Cubic V6Al16Pb7 from first principles

The starting structure is that of Ti6Ir7Ga16 (Fm-3m), with Ti replaced by V, Ir replaced by Pb, and Ga replaced by Al.

Method
VASP relaxed the atoms and the lattice in PBE, with PBE PAW potentials (Al, V_pv, Pb_d), a 520 eV cutoff, Gaussian smearing of 0.1 eV and 4×4×4 k-points along the computed cell's own vectors. The spins are collinear and spin–orbit coupling is left out, so no moment has an orbital part. An atom's moment is the part within a sphere round it, so the atoms' moments needn't add up to the cell's. In a test, such moments on V to Ni lay typically 0.2 to 0.4 μB from measured ordered moments. In a test, a search of spin orders like the one below ended with antiparallel spins for three in four known antiferromagnets, and with parallel ones for seven in eight ferromagnets.

Computing times, on virtual CPUs of a shared Intel Xeon server
Method | k-points | Work | Runs | Total CPU time
PBE (VASP) | 4×4×4 | 1 cell of 29 atoms, relaxed | 5 | 17 h
A total includes any relaxation, mostly from another method's geometry, and further runs for band edges, spin states, other properties or references, whose cells and meshes can differ.

A machine-learned potential finds that the relaxed structure, once disturbed, distorts and gains about 204 meV per atom or more. The atoms moved far, or the cell changed much in shape, as it relaxed. So its bonds may not be those of the starting structure. The PBE formation energy is against the pure elements, each relaxed by the same method, and has no fitted corrections. In a test on known compounds, such values lay typically 0.05 eV per atom from measured enthalpies, and over 0.18 in one case of ten.

Structure
The crystal is cubic, Fm-3m (No. 225), with a = 13.683 Å. These and the sites are of the conventional cell, and the computed one has 29 atoms.

Element | Site | Position | Spin moment in PBE (μB)
Al | 32f | 0.1188, 0.1188, 0.1188 | −0.01
Al | 32f | 0.0991, 0.0991, 0.4009 | −0.01
V | 24e | 0, 0, 0.2520 | 2.36
Pb | 4a | 0, 0, 0 | −0.01
Pb | 24d | 0, 1/4, 1/4 | 0.00

Results
Property | Method and value
Net spin moment of the 29-atom cell | PBE gives 17.66 μB
Formation energy | PBE gives 0.391 eV/atom
Volume | PBE gives 22.08 Å³ per atom

In PBE the state given has parallel spins, and no gap or one of under 0.1 eV. Its spins started with sizes of 2.5 μB on V. The crystal was first relaxed from a start with parallel spins, and two other patterns of signs were then tried at that geometry. The first state is the one given. The nearest other had antiparallel spins that cancel, and lay 163 meV per atom of V above it. An order that wasn't tried may lie lower. The relaxation kept the symmetry of the atoms and their starting spins. Any distortions of under 0.02 Å were then averaged out.

As the formation energy is positive, the crystal is unstable against its elements in this method.